Relaxed structures: ZrMoS2Te2

In ZrMoS2Te2, every Mo atom was replaced by W or Re. Each began in the structure of ZrMoS2Te2, and the atoms and the lattice relaxed within its symmetry.

ZrMoS2Te2 (P3m1), relaxed in LDA (VASP):
{"group": "P3m1", "cell": {"a": 3.442, "c": 13.016}, "sites": [["Mo", "1b", "1/3", "2/3", 0.2225], ["S", "1a", 0, 0, 0.1144], ["S", "1b", "1/3", "2/3", 0.8964], ["Te", "1a", 0, 0, 0.3644], ["Te", "1b", "1/3", "2/3", 0.62], ["Zr", "1a", 0, 0, 0.7823]]}

ZrMoS2Te2 (P3m1), relaxed in rev-vdW-DF2 (CP2K):
{"group": "P3m1", "cell": {"a": 3.556, "c": 13.3}, "sites": [["Mo", "1b", "1/3", "2/3", 0.2205], ["S", "1a", 0, 0, 0.1133], ["S", "1b", "1/3", "2/3", 0.8947], ["Te", "1a", 0, 0, 0.3609], ["Te", "1b", "1/3", "2/3", 0.6267], ["Zr", "1a", 0, 0, 0.784]]}

ZrReS2Te2 (P3m1), unstable to distortion according to a learned potential, relaxed in rVV10 (our DFT code):
{"group": "P3m1", "cell": {"a": 3.631, "c": 12.901}, "sites": [["Re", "1b", "1/3", "2/3", 0.2226], ["S", "1a", 0, 0, 0.1207], ["S", "1b", "1/3", "2/3", 0.8934], ["Te", "1a", 0, 0, 0.3609], ["Te", "1b", "1/3", "2/3", 0.6212], ["Zr", "1a", 0, 0, 0.7811]]}

ZrReS2Te2 (P3m1), unstable to distortion according to a learned potential, relaxed in LDA (VASP):
{"group": "P3m1", "cell": {"a": 3.513, "c": 12.535}, "sites": [["Re", "1b", "1/3", "2/3", 0.2244], ["S", "1a", 0, 0, 0.1211], ["S", "1b", "1/3", "2/3", 0.8944], ["Te", "1a", 0, 0, 0.3658], ["Te", "1b", "1/3", "2/3", 0.6155], ["Zr", "1a", 0, 0, 0.7788]]}

ZrReS2Te2 (P3m1), unstable to distortion according to a learned potential, relaxed in SCAN+rVV10 (VASP):
{"group": "P3m1", "cell": {"a": 3.57, "c": 12.936}, "sites": [["Re", "1b", "1/3", "2/3", 0.2238], ["S", "1a", 0, 0, 0.124], ["S", "1b", "1/3", "2/3", 0.8921], ["Te", "1a", 0, 0, 0.3568], ["Te", "1b", "1/3", "2/3", 0.6231], ["Zr", "1a", 0, 0, 0.7803]]}

ZrReS2Te2 (P3m1), unstable to distortion according to a learned potential, relaxed in rev-vdW-DF2 (CP2K):
{"group": "P3m1", "cell": {"a": 3.597, "c": 12.925}, "sites": [["Re", "1b", "1/3", "2/3", 0.2213], ["S", "1a", 0, 0, 0.1202], ["S", "1b", "1/3", "2/3", 0.8944], ["Te", "1a", 0, 0, 0.3599], ["Te", "1b", "1/3", "2/3", 0.6225], ["Zr", "1a", 0, 0, 0.7816]]}
